Computed properties of Mg4As2O9 (P-3c1)

Mg4As2O9 was derived from Mg4Ta2O9 (P-3c1) by replacing Ta by As.

How was it computed?
PBE: plane-wave DFT, gave the structure
HSE06: hybrid DFT, at the PBE geometry
PET-MAD-S 1.6: machine-learned potential, relaxed for itself
r2SCAN: meta-GGA DFT, at the PBE geometry

Computing times, on virtual CPUs of a shared Intel Xeon (Granite Rapids) server
Method | k-points | One run
PBE | 5×5×2 | 68 s on 1 CPU
r2SCAN | 5×5×2 | 50 s on 1 CPU
HSE06 | 3×3×1 | 2.2 min on 1 CPU
PET-MAD-S 1.6 | n/a | under 1 s on 1 CPU
One run is the wall time to compute the 30-atom cell from scratch, at fixed geometry with those k-points, plus any analysis of its bands, orbitals and charges, which differs between methods.

Where are the atoms?
data_Mg4As2O9
_symmetry_space_group_name_H-M 'P-3c1'
_symmetry_Int_Tables_number 165
_cell_length_a 5.068
_cell_length_b 5.068
_cell_length_c 13.712
_cell_angle_alpha 90
_cell_angle_beta 90
_cell_angle_gamma 120
loop_
_atom_site_label
_atom_site_fract_x
_atom_site_fract_y
_atom_site_fract_z
O1 0 0.2766 0.25
O2 0.3314 0.3027 0.0893
Mg1 0.3333 0.6667 0.0221
Mg2 0.6667 0.3333 0.1882
As1 0 0 0.1478

Mg has 6 O at 2.03 to 2.23 Å; As has 6 O at 1.80 to 1.98 Å.

What does the calculation predict?
Property | Method and value
Band gap (eV) | PBE gives 3.08, HSE06 gives 4.90, r2SCAN gives 3.73
Formation energy (eV/atom) | PBE gives −2.034
Volume per atom (Å³) | PBE gives 10.17, PET-MAD-S 1.6 gives 9.77
Bulk modulus (GPa) | PET-MAD-S 1.6 gives 162
Harmonic-mean electron mass (m_e) | PBE gives 0.372
Highest TO phonon at Γ (cm⁻¹) | PBE gives 720, PET-MAD-S 1.6 gives 788

In PBE the gap is indirect; the valence edge is mainly O p; the conduction edge is mainly O s, O p and As s.

What is known of its stability?
At 0 K, PBE finds no imaginary vibration at the zone centre.